Relaxed structures: Mo4GaSe8

Biaxial strain was applied to Mo4GaSe8 in the (111) plane. Positive strain is tensile. The atoms and the rest of the lattice relaxed, so that the only stress is the imposed one.

Mo4GaSe8 (F-43m), -0.5% biaxial strain in the (111) plane, spin-polarized, relaxed in PBEsol:
{"group": "R3m", "cell": {"a": 7.12, "c": 17.637}, "sites": [["Ga", "3a", 0, 0, 0.9991], ["Mo", "3a", 0, 0, 0.6012], ["Mo", "9b", 0.067, 0.5335, 0.133], ["Se", "3a", 0, 0, 0.3627], ["Se", "3a", 0, 0, 0.8625], ["Se", "9b", 0.0314, 0.5157, 0.8793], ["Se", "9b", 0.0333, 0.5167, 0.3793]]}

Mo4GaSe8 (F-43m), +0.5% biaxial strain in the (111) plane, spin-polarized, relaxed in PBEsol (doubtful: the cells may differ in a second way, such as a distortion that only some of them made, so their differences needn't come from the stated change):
{"group": "R3m", "cell": {"a": 7.191, "c": 17.345}, "sites": [["Ga", "3a", 0, 0, 0.0017], ["Mo", "3a", 0, 0, 0.5971], ["Mo", "9b", 0.0625, 0.5312, 0.1343], ["Se", "3a", 0, 0, 0.3652], ["Se", "3a", 0, 0, 0.8627], ["Se", "9b", 0.0343, 0.5172, 0.3787], ["Se", "9b", 0.0348, 0.5174, 0.8781]]}

Mo4GaSe8 (F-43m), +1% biaxial strain in the (111) plane, spin-polarized, relaxed in PBEsol (doubtful: the cells may differ in a second way, such as a distortion that only some of them made, so their differences needn't come from the stated change):
{"group": "R3m", "cell": {"a": 7.227, "c": 17.284}, "sites": [["Ga", "3a", 0, 0, 0.0021], ["Mo", "3a", 0, 0, 0.5969], ["Mo", "9b", 0.0628, 0.5314, 0.1343], ["Se", "3a", 0, 0, 0.3652], ["Se", "3a", 0, 0, 0.8625], ["Se", "9b", 0.0338, 0.5169, 0.878], ["Se", "9b", 0.0342, 0.5171, 0.3788]]}

Mo4GaSe8 (F-43m), +1% biaxial strain in the (111) plane, other dimensions held, spin-polarized, relaxed in PBEsol (doubtful: the cells may differ in a second way, such as a distortion that only some of them made, so their differences needn't come from the stated change):
{"group": "R3m", "cell": {"a": 7.227, "c": 17.527}, "sites": [["Ga", "3a", 0, 0, 0.0014], ["Mo", "3a", 0, 0, 0.5968], ["Mo", "9b", 0.063, 0.5315, 0.1345], ["Se", "3a", 0, 0, 0.3664], ["Se", "3a", 0, 0, 0.8626], ["Se", "9b", 0.0328, 0.5164, 0.8778], ["Se", "9b", 0.0346, 0.5173, 0.3787]]}
